Crystal record: BaAg2ZnSb (Imm2)

This crystal was built from BaAg2ZnSn (Imm2) by replacing Sn by Sb.

We optimised the atoms and lattice with plane-wave r2SCAN in our DFT code, keeping the symmetry. For comparison we relaxed it with PBEsol (our DFT code) and the machine-learned potential PET-MAD-S 1.6.

Computing times, on virtual CPUs of a shared AMD EPYC server
Method | k-points | One run
r2SCAN (our DFT code) | 8×8×8 | 2 min on 1 CPU
r2SCAN (VASP) | 8×8×8 | not given
PBEsol (our DFT code) | 8×8×8 | 71 s on 1 CPU
mBEEF (VASP) | 8×8×8 | not given
r2SCAN+SOC (our DFT code) | 8×8×8 | 2.3 min on 2 CPUs
HSE06 (our DFT code) | 7×7×7 | 78 s on 6 CPUs
HISS (our DFT code) | 7×7×7 | 79 s on 6 CPUs
PET-MAD-S 1.6 | n/a | under 1 s on 1 CPU
One run is the wall time to compute the 5-atom cell from scratch, at fixed geometry with those k-points, plus any analysis of its bands, orbitals and charges, which differs between methods.

The density of states is a broadened average over interpolated bands, and can be 20% or more from the value at the Fermi level itself.

The crystal is orthorhombic, Imm2 (No. 44), with a = 4.690 Å, b = 4.739 Å, c = 11.284 Å. Its sites are Zn 2a (0, 0, 0.3828); Ag 2a (0, 0, 0.6121), 2b (0, 1/2, 0.2646); Sb 2b (1/2, 0, 0.2483); Ba 2a (0, 0, 0.9978).

At 0 K, PBEsol finds no imaginary vibration at the zone centre.

Property | r2SCAN | PBEsol | PET-MAD-S 1.6
Formation energy (eV/atom) | −0.389 | −0.345 | −0.401
Volume per atom (Å³) | 25.08 | 24.06 | 25.00
Bulk modulus (GPa) | n/a | 58 | 50
Density of states at E_F (states/eV per atom) | 0.29 | 0.34 | n/a
Shear modulus (GPa) | n/a | 19 | 18
Debye temperature from elasticity (K) | n/a | 185 | 181
Highest phonon at Γ (cm⁻¹) | n/a | 183 | 173

It has no band gap in r2SCAN. It has none in HSE06 or HISS either.